Relaxed structures: In8Te4Se3S

One point defect at a time was put into In8Te4Se3S: Te-on-Se antisite (site 2 of 3); Se-on-Te antisite (site 4 of 4); S interstitial. The perfect cell has 48 atoms. Its lattice was held, and the atoms relaxed.

In8Te4Se3S (P3m1), relaxed in rVV10:
{"group": "P3m1", "cell": {"a": 4.26, "c": 33.878}, "sites": [["In", "1b", "1/3", "2/3", 0.0503], ["In", "1b", "1/3", "2/3", 0.4477], ["In", "1b", "1/3", "2/3", 0.5319], ["In", "1b", "1/3", "2/3", 0.9666], ["In", "1c", "2/3", "1/3", 0.2194], ["In", "1c", "2/3", "1/3", 0.3031], ["In", "1c", "2/3", "1/3", 0.701], ["In", "1c", "2/3", "1/3", 0.7843], ["S", "1a", 0, 0, 0.4191], ["Se", "1a", 0, 0, 0.0859], ["Se", "1a", 0, 0, 0.5675], ["Se", "1b", "1/3", "2/3", 0.3383], ["Te", "1a", 0, 0, 0.923], ["Te", "1b", "1/3", "2/3", 0.1762], ["Te", "1b", "1/3", "2/3", 0.6577], ["Te", "1b", "1/3", "2/3", 0.8279]]}

A neutral Te-on-Se antisite (site 2 of 3) in In8Te4Se3S (P3m1), 48-atom cell, relaxed in rVV10:
{"group": "P31m", "cell": {"a": 7.378, "c": 33.878}, "sites": [["In", "1a", 0, 0, 0.0343], ["In", "1a", 0, 0, 0.4659], ["In", "1a", 0, 0, 0.55], ["In", "1a", 0, 0, 0.9507], ["In", "2b", "1/3", "2/3", 0.0342], ["In", "2b", "1/3", "2/3", 0.4662], ["In", "2b", "1/3", "2/3", 0.5502], ["In", "2b", "1/3", "2/3", 0.9507], ["In", "3c", 0, 0.6525, 0.6995], ["In", "3c", 0, 0.6607, 0.7828], ["In", "3c", 0, 0.6666, 0.2983], ["In", "3c", 0, 0.6667, 0.2151], ["S", "3c", 0, 0.3347, 0.5787], ["Se", "2b", "1/3", "2/3", 0.6625], ["Se", "3c", 0, 0.333, 0.9153], ["Se", "3c", 0, 0.3334, 0.4306], ["Te", "1a", 0, 0, 0.1717], ["Te", "1a", 0, 0, 0.3414], ["Te", "1a", 0, 0, 0.66], ["Te", "1a", 0, 0, 0.8239], ["Te", "2b", "1/3", "2/3", 0.1717], ["Te", "2b", "1/3", "2/3", 0.3414], ["Te", "2b", "1/3", "2/3", 0.827], ["Te", "3c", 0, 0.3334, 0.0778]]}

A neutral Se-on-Te antisite (site 4 of 4) in In8Te4Se3S (P3m1), 48-atom cell, relaxed in rVV10:
{"group": "P31m", "cell": {"a": 7.378, "c": 33.878}, "sites": [["In", "1a", 0, 0, 0.0342], ["In", "1a", 0, 0, 0.4667], ["In", "1a", 0, 0, 0.551], ["In", "1a", 0, 0, 0.9504], ["In", "2b", "1/3", "2/3", 0.034], ["In", "2b", "1/3", "2/3", 0.4668], ["In", "2b", "1/3", "2/3", 0.5511], ["In", "2b", "1/3", "2/3", 0.9502], ["In", "3c", 0, 0.6667, 0.6966], ["In", "3c", 0, 0.6667, 0.7803], ["In", "3c", 0, 0.6713, 0.2172], ["In", "3c", 0, 0.6786, 0.3007], ["S", "3c", 0, 0.3334, 0.5798], ["Se", "1a", 0, 0, 0.3388], ["Se", "1a", 0, 0, 0.6613], ["Se", "2b", "1/3", "2/3", 0.6613], ["Se", "3c", 0, 0.3329, 0.4312], ["Se", "3c", 0, 0.3331, 0.9147], ["Te", "1a", 0, 0, 0.172], ["Te", "1a", 0, 0, 0.8236], ["Te", "2b", "1/3", "2/3", 0.1744], ["Te", "2b", "1/3", "2/3", 0.3427], ["Te", "2b", "1/3", "2/3", 0.8236], ["Te", "3c", 0, 0.3338, 0.0777]]}

A neutral S interstitial in In8Te4Se3S (P3m1), 48-atom cell, relaxed in rVV10:
49
Lattice="6.3898 -3.6892 0 -6.3898 -3.6892 0 0 0 -33.8778" pbc="T T T"
In -4.237 -2.469 -32.002
In 0.016 -2.477 -31.998
In 4.284 -2.475 -32.025
Se -2.113 -3.712 -30.811
Se 2.157 -3.698 -30.814
Se 0.018 -0.012 -30.816
Te -2.1 -6.165 -27.863
Te -4.23 -2.475 -27.864
Te 0.03 -2.475 -27.864
In -4.23 -4.935 -26.411
In 0.03 -4.935 -26.411
In -2.1 -1.246 -26.411
In -4.228 -4.934 -23.592
In 0.032 -4.934 -23.593
In -2.098 -1.245 -23.592
Se -2.098 -6.164 -22.415
Se -4.228 -2.474 -22.413
Se 0.032 -2.475 -22.413
S -6.357 -3.703 -19.774
S -2.101 -3.707 -19.777
S 2.165 -3.698 -19.775
In -2.094 -6.163 -18.82
In -4.227 -2.469 -18.826
In 0.028 -2.476 -18.827
In -2.099 -6.158 -15.981
In -4.231 -2.467 -15.989
In 0.023 -2.471 -15.99
Se -6.344 -3.71 -14.791
Se -2.112 -3.696 -14.786
Se 2.15 -3.69 -14.792
Te 4.324 -2.509 -11.949
Te 2 -5.88 -11.72
Te -0.305 -2.492 -11.657
In -4.353 -4.861 -10.888
In -0.219 -4.928 -10.115
In 4.103 -4.736 -10.112
S -3.405 -5.291 -8.667
In -0.246 -4.926 -7.265
In 4.085 -4.728 -7.261
In 2.021 -1.171 -6.46
Te -0.324 -2.493 -5.701
Te 1.981 -5.874 -5.641
Te 4.313 -2.51 -5.396
Te -2.124 -3.691 -2.423
Te 2.13 -3.695 -2.416
Te 0.034 -0.025 -2.415
In 4.275 -2.469 -0.97
In -4.245 -2.468 -0.943
In 0.008 -2.473 -0.938
